Relaxed structures: MgHg2Te3

Films of MgHg2Te3 with (010) faces were cut to different thicknesses. Each has the bulk's composition, and bare surfaces. Indices refer to the conventional cell of the ordered crystal (Cc). On the cubic axes of the simpler crystal in which Mg and Hg aren't told apart, (010) is of the type {110}. The in-plane lattice was held at the bulk's, and all atoms relaxed.

MgHg2Te3 (Cc), relaxed in HSE06:
{"group": "Cc", "cell": {"a": 7.993, "b": 13.84, "c": 8.011, "beta": 109.57}, "sites": [["Hg", "4a", 0.0016, 0.4171, 0.001], ["Hg", "4a", 0.0023, 0.2491, 0.502], ["Mg", "4a", 0.0002, 0.0831, 0.9991], ["Te", "4a", 0.3727, 0.084, 0.1246], ["Te", "4a", 0.379, 0.2518, 0.6256], ["Te", "4a", 0.3792, 0.4192, 0.1287]]}

The (010) surface of MgHg2Te3 (Cc), 6.9 Å film, relaxed in HSE06:
12
Lattice="8.0147 0.0005 0 -2.6797 7.5274 0 0 0 17.6381" pbc="T T F"
Te 2.652 0.912 6.318
Te 5.344 4.711 6.317
Hg 2.897 3.593 7.005
Mg -2.476 7.373 6.997
Hg 3.729 0.178 8.82
Te 6.515 1.036 8.796
Hg 6.397 3.942 8.819
Te 1.167 4.8 8.842
Mg 2.871 3.61 10.641
Hg -2.451 7.357 10.633
Te 2.677 0.947 11.322
Te 5.319 4.676 11.32

The (010) surface of MgHg2Te3 (Cc), 6.9 Å film, relaxed in PBEsol:
12
Lattice="7.9606 -0.0005 0 -2.6625 7.4793 0 0 0 17.6381" pbc="T T F"
Te 2.654 0.909 6.32
Te 5.311 4.66 6.318
Hg 2.872 3.572 7.05
Mg -2.433 7.306 7.06
Hg 3.684 0.192 8.82
Te 6.444 1.048 8.802
Hg 6.333 3.931 8.818
Te 1.133 4.787 8.837
Mg 2.878 3.566 10.578
Hg -2.44 7.312 10.588
Te 2.662 0.921 11.32
Te 5.303 4.649 11.318

The (010) surface of MgHg2Te3 (Cc), 6.9 Å film, relaxed in r2SCAN:
12
Lattice="8.0246 -0.0005 0 -2.6839 7.5379 0 0 0 17.6381" pbc="T T F"
Te 2.661 0.911 6.302
Te 5.354 4.712 6.3
Hg 2.904 3.595 7.036
Mg -2.467 7.374 7.001
Hg 3.71 0.194 8.82
Te 6.519 1.039 8.774
Hg 6.38 3.963 8.819
Te 1.165 4.808 8.864
Mg 2.887 3.605 10.637
Hg -2.45 7.364 10.602
Te 2.684 0.943 11.338
Te 5.331 4.68 11.336

The (010) surface of MgHg2Te3 (Cc), 6.9 Å film, relaxed in r2SCAN+D3(BJ):
12
Lattice="7.9778 0.0009 0 -2.667 7.483 0 0 0 17.6381" pbc="T T F"
Te 2.658 0.9 6.292
Te 5.333 4.668 6.29
Hg 2.881 3.578 7.042
Mg -2.449 7.321 6.992
Hg 3.673 0.203 8.82
Te 6.479 1.031 8.765
Hg 6.328 3.945 8.818
Te 1.156 4.772 8.873
Mg 2.873 3.58 10.646
Hg -2.441 7.319 10.596
Te 2.678 0.926 11.349
Te 5.314 4.642 11.346

The (010) surface of MgHg2Te3 (Cc), 13.7 Å film, relaxed in HSE06:
24
Lattice="8.0147 0.0005 0 -2.6797 7.5274 0 0 0 24.5107" pbc="T T F"
Te 2.655 0.907 6.237
Te 5.354 4.701 6.257
Hg 2.962 3.542 7.068
Mg -2.382 7.305 7.108
Hg 3.909 0.046 8.579
Hg 6.569 3.823 8.612
Te 6.59 0.98 8.866
Te 1.253 4.738 8.902
Te 2.6 1.003 11.001
Te 5.268 4.718 11.054
Hg 7.943 0.033 11.239
Mg 2.615 3.814 11.194
Hg 3.936 0.033 13.272
Mg 6.622 3.814 13.316
Te 6.607 1.004 13.509
Te 1.26 4.717 13.457
Te 2.583 0.98 15.645
Te 5.26 4.738 15.609
Hg 7.916 0.046 15.932
Hg 2.562 3.823 15.899
Hg -1.045 3.541 17.443
Mg 1.626 7.305 17.402
Te 6.662 0.907 18.274
Te 1.346 4.701 18.253

The (010) surface of MgHg2Te3 (Cc), 13.7 Å film, relaxed in PBEsol:
24
Lattice="7.9606 -0.0005 0 -2.6625 7.4793 0 0 0 24.5107" pbc="T T F"
Te 2.644 0.904 6.263
Te 5.318 4.659 6.28
Hg 2.95 3.513 7.138
Mg -2.336 7.234 7.215
Hg 3.87 0.046 8.598
Hg 6.521 3.798 8.624
Te 6.525 0.982 8.918
Te 1.232 4.713 8.935
Te 2.574 0.991 10.994
Te 5.241 4.699 11.042
Mg 2.603 3.792 11.212
Hg 7.881 0.041 11.255
Hg 3.901 0.041 13.256
Mg 6.583 3.792 13.299
Te 6.555 0.991 13.516
Te 1.261 4.699 13.469
Te 2.545 0.982 15.593
Te 5.212 4.713 15.576
Hg 7.851 0.046 15.913
Hg 2.541 3.798 15.886
Mg 1.644 7.234 17.296
Hg -1.03 3.513 17.373
Te 6.624 0.903 18.248
Te 1.338 4.66 18.23

The (010) surface of MgHg2Te3 (Cc), 13.7 Å film, relaxed in r2SCAN:
24
Lattice="8.0246 -0.0005 0 -2.6839 7.5379 0 0 0 24.5107" pbc="T T F"
Te 2.65 0.913 6.213
Te 5.356 4.71 6.239
Hg 2.971 3.543 7.095
Mg -2.373 7.306 7.127
Hg 3.918 0.051 8.548
Hg 6.57 3.821 8.591
Te 6.602 0.976 8.874
Te 1.248 4.749 8.916
Te 2.599 1.013 10.982
Te 5.271 4.72 11.049
Mg 2.618 3.823 11.202
Hg 7.956 0.028 11.27
Hg 3.944 0.028 13.24
Mg 6.631 3.823 13.309
Te 6.611 1.013 13.529
Te 1.259 4.72 13.462
Te 2.589 0.976 15.637
Te 5.26 4.748 15.595
Hg 2.558 3.821 15.92
Hg 7.931 0.05 15.963
Hg -1.041 3.543 17.415
Mg 1.64 7.305 17.384
Te 6.662 0.913 18.298
Te 1.344 4.71 18.272

The (010) surface of MgHg2Te3 (Cc), 13.7 Å film, relaxed in r2SCAN+D3(BJ):
24
Lattice="7.9778 0.0009 0 -2.667 7.483 0 0 0 24.5107" pbc="T T F"
Te 2.641 0.904 6.215
Te 5.331 4.669 6.241
Hg 2.949 3.523 7.123
Mg -2.353 7.25 7.142
Hg 3.889 0.055 8.557
Hg 6.527 3.797 8.599
Te 6.565 0.966 8.891
Te 1.238 4.714 8.946
Te 2.583 1.008 10.98
Te 5.244 4.685 11.049
Mg 2.608 3.797 11.216
Hg 7.906 0.033 11.28
Hg 3.917 0.033 13.23
Mg 6.597 3.798 13.294
Te 6.572 1.009 13.53
Te 1.255 4.684 13.462
Te 2.576 0.965 15.62
Te 5.227 4.715 15.565
Hg 2.538 3.796 15.912
Hg 7.878 0.056 15.954
Hg -1.04 3.522 17.388
Mg 1.636 7.25 17.368
Te 6.63 0.905 18.295
Te 1.342 4.668 18.27

The (010) surface of MgHg2Te3 (Cc), 20.6 Å film, relaxed in HSE06:
36
Lattice="8.0147 0.0005 0 -2.6797 7.5274 0 0 0 31.3833" pbc="T T F"
Te 2.69 0.881 6.224
Te 5.389 4.676 6.242
Hg 2.989 3.523 7.028
Mg -2.358 7.288 7.064
Hg 3.91 0.037 8.595
Hg 6.584 3.817 8.619
Te 6.607 0.965 8.81
Te 1.276 4.721 8.856
Te 2.634 0.979 11.021
Hg 7.971 0.017 11.147
Mg 2.642 3.79 11.129
Te 5.295 4.697 11.061
Hg 3.944 0.029 13.348
Te 6.619 1 13.415
Mg 6.63 3.806 13.358
Te 1.262 4.71 13.365
Hg 7.969 0.011 15.707
Te 2.638 0.939 15.715
Hg 2.622 3.774 15.677
Te 5.306 4.703 15.668
Mg 3.963 0.042 18.025
Te 6.609 0.947 18.018
Hg 6.612 3.793 18.035
Te 1.272 4.763 17.968
Hg 2.624 3.781 20.236
Mg 7.989 0.027 20.254
Te 2.628 0.933 20.322
Te 5.301 4.743 20.362
Te 6.623 0.958 22.528
Te 1.26 4.729 22.574
Hg 3.917 0.053 22.765
Hg 6.577 3.801 22.788
Mg 2.989 3.524 24.319
Hg -2.358 7.286 24.355
Te 2.721 0.912 25.142
Te 5.358 4.645 25.16

The (010) surface of MgHg2Te3 (Cc), 20.6 Å film, relaxed in PBEsol:
36
Lattice="7.9606 -0.0005 0 -2.6625 7.4793 0 0 0 31.3833" pbc="T T F"
Te 2.684 0.877 6.274
Te 5.354 4.632 6.289
Hg 2.975 3.495 7.12
Mg -2.312 7.217 7.187
Hg 3.868 0.042 8.645
Hg 6.534 3.794 8.659
Te 6.541 0.969 8.874
Te 1.253 4.699 8.906
Te 2.61 0.963 11.05
Te 5.267 4.678 11.079
Hg 7.908 0.025 11.175
Mg 2.629 3.766 11.16
Hg 3.922 0.029 13.358
Te 6.573 0.989 13.435
Mg 6.584 3.788 13.375
Te 1.259 4.686 13.39
Hg 7.915 0.002 15.703
Te 2.614 0.931 15.702
Hg 2.603 3.742 15.68
Te 5.263 4.67 15.681
Te 1.261 4.729 17.948
Mg 3.935 0.048 18.009
Te 6.57 0.947 17.993
Hg 6.571 3.769 18.025
Mg 7.941 0.026 20.223
Hg 2.597 3.765 20.209
Te 2.618 0.939 20.305
Te 5.259 4.703 20.334
Te 6.565 0.959 22.477
Te 1.23 4.709 22.509
Hg 3.885 0.054 22.725
Hg 6.517 3.781 22.739
Mg 2.999 3.477 24.196
Hg -2.336 7.234 24.263
Te 2.705 0.892 25.094
Te 5.333 4.616 25.109

The (010) surface of MgHg2Te3 (Cc), 20.6 Å film, relaxed in r2SCAN:
36
Lattice="8.0246 -0.0005 0 -2.6839 7.5379 0 0 0 31.3833" pbc="T T F"
Te 2.691 0.883 6.2
Te 5.397 4.681 6.223
Hg 3.001 3.521 7.049
Mg -2.348 7.287 7.073
Hg 3.906 0.045 8.578
Hg 6.582 3.821 8.607
Te 6.615 0.963 8.8
Te 1.273 4.731 8.861
Te 2.635 0.987 11.012
Hg 7.979 0.017 11.149
Mg 2.646 3.799 11.127
Te 5.299 4.7 11.061
Hg 3.948 0.029 13.34
Te 6.626 1.007 13.417
Mg 6.641 3.813 13.355
Te 1.261 4.715 13.36
Hg 7.979 0.005 15.707
Te 2.644 0.935 15.718
Hg 2.625 3.774 15.676
Te 5.314 4.704 15.665
Mg 3.971 0.044 18.028
Te 6.615 0.946 18.023
Hg 6.619 3.798 18.043
Te 1.272 4.776 17.966
Hg 2.625 3.786 20.235
Mg 8 0.03 20.257
Te 2.629 0.932 20.322
Te 5.306 4.755 20.371
Te 6.627 0.961 22.522
Te 1.26 4.732 22.583
Hg 3.912 0.053 22.776
Hg 6.576 3.813 22.805
Mg 3.006 3.518 24.31
Hg -2.353 7.29 24.334
Te 2.727 0.912 25.161
Te 5.361 4.652 25.184

The (010) surface of MgHg2Te3 (Cc), 20.6 Å film, relaxed in r2SCAN+D3(BJ):
36
Lattice="7.9778 0.0009 0 -2.667 7.483 0 0 0 31.3833" pbc="T T F"
Te 2.685 0.873 6.223
Te 5.373 4.639 6.248
Hg 2.979 3.502 7.094
Mg -2.328 7.232 7.106
Hg 3.876 0.051 8.61
Hg 6.536 3.799 8.641
Te 6.577 0.953 8.834
Te 1.263 4.697 8.908
Te 2.62 0.981 11.035
Te 5.271 4.666 11.087
Hg 7.929 0.023 11.173
Mg 2.635 3.773 11.156
Hg 3.924 0.031 13.351
Te 6.586 1.003 13.432
Mg 6.605 3.789 13.366
Te 1.255 4.678 13.374
Hg 7.934 0.005 15.707
Te 2.63 0.925 15.72
Hg 2.611 3.746 15.677
Te 5.286 4.666 15.663
Mg 3.949 0.047 18.017
Te 6.577 0.937 18.01
Hg 6.58 3.773 18.032
Te 1.264 4.744 17.951
Mg 7.957 0.032 20.227
Hg 2.606 3.764 20.21
Te 2.616 0.924 20.297
Te 5.276 4.723 20.348
Te 6.585 0.956 22.475
Te 1.255 4.694 22.55
Hg 3.881 0.057 22.742
Hg 6.531 3.793 22.774
Mg 2.994 3.491 24.277
Hg -2.344 7.243 24.289
Te 2.717 0.897 25.136
Te 5.34 4.615 25.16
